Relaxed structures: GeSi5N8

One point defect at a time was put into GeSi5N8: N vacancy (next to 1 Ge and 2 Si); N vacancy (next to 3 Si); Si vacancy (site 2 of 2). The perfect cell has 28 atoms. Its lattice was held, and the atoms relaxed.

A neutral N vacancy (next to 3 Si) in GeSi5N8 (I-4), 28-atom cell, spin-polarized, relaxed in PBE (VASP):
27
Lattice="0 6.5357 0 6.5357 0 0 0 0 -6.5855" pbc="T T T"
N 3.505 1.414 -5.965
N 3.063 5.058 -5.975
Si 4.913 2.478 -5.767
Si 1.646 4.022 -5.754
N 6.32 1.479 -5.504
N 0.295 5.084 -5.466
Si 3.318 6.476 -4.942
N 4.754 3.504 -4.367
N 1.765 2.962 -4.349
Si 5.769 4.9 -4.091
Si 0.724 1.567 -4.011
N 4.762 6.329 -3.923
Ge 3.25 3.276 -3.299
N 0.246 4.721 -2.675
N 6.237 1.901 -2.617
Si 1.622 5.865 -2.6
Si 4.883 0.789 -2.469
N 3.424 1.731 -2.27
N 3.018 4.794 -2.257
Si 0.009 3.31 -1.63
N 1.49 0.232 -1.087
N 5.05 6.302 -1.07
Si 2.468 1.627 -0.803
Si 4.042 4.904 -0.841
N 1.442 3.052 -0.622
N 5.103 3.505 -0.62
Ge 0.014 6.535 -0.006
